Relaxed structures: LaFeSi

Films of LaFeSi with (100) faces were cut to different thicknesses. Each has the bulk's composition, and bare surfaces. Indices refer to the conventional cell of the ordered crystal (P4/nmm). The in-plane lattice was held at the bulk's, and all atoms relaxed.

The (100) surface of LaFeSi (P4/nmm), 4.0 Å film, spin-polarized, relaxed in PBEsol:
6
Lattice="4.0459 0 0 0 7.0225 0 0 0 15.0229" pbc="T T F"
La 0 2.12 6.412
Si 0 5.609 6.538
Fe 2.023 6.707 6.92
Fe 0 0.316 8.103
Si 2.023 1.413 8.485
La 2.023 4.903 8.611

The (100) surface of LaFeSi (P4/nmm), 6.1 Å film, spin-polarized, relaxed in PBEsol:
9
Lattice="4.0459 0 0 0 7.0225 0 0 0 17.0459" pbc="T T F"
La 0 1.944 6.3
Si 0 5.924 6.576
Fe 2.023 6.937 7.084
Fe 0 0.244 8.523
Si 2.023 1.663 8.523
La 2.023 4.691 8.523
Fe 2.023 6.937 9.962
Si 0 5.924 10.47
La 0 1.944 10.746

The (100) surface of LaFeSi (P4/nmm), 8.1 Å film, relaxed in PBEsol:
12
Lattice="4.0459 0 0 0 7.0225 0 0 0 19.0688" pbc="T T F"
La 0 1.754 6.254
Si 0 5.915 6.454
Fe 2.023 6.974 6.74
La 2.023 4.748 8.349
Fe 0 0.064 8.538
Si 2.023 1.186 8.626
Si 0 5.837 10.443
Fe 2.023 6.959 10.531
La 0 2.275 10.72
Fe 0 0.048 12.329
Si 2.023 1.108 12.615
La 2.023 5.269 12.815

The (100) surface of LaFeSi (P4/nmm), 10.1 Å film, relaxed in PBEsol:
15
Lattice="4.0459 0 0 0 7.0225 0 0 0 21.0918" pbc="T T F"
La 0 1.773 6.227
Si 0 5.929 6.45
Fe 2.023 6.959 6.718
La 2.023 4.88 8.418
Fe 0 0.113 8.546
Si 2.023 1.235 8.562
Fe 2.023 0.097 10.546
La 0 2.354 10.546
Si 0 6.023 10.546
Fe 0 0.113 12.545
Si 2.023 1.235 12.53
La 2.023 4.88 12.674
Fe 2.023 6.959 14.373
Si 0 5.929 14.642
La 0 1.773 14.865
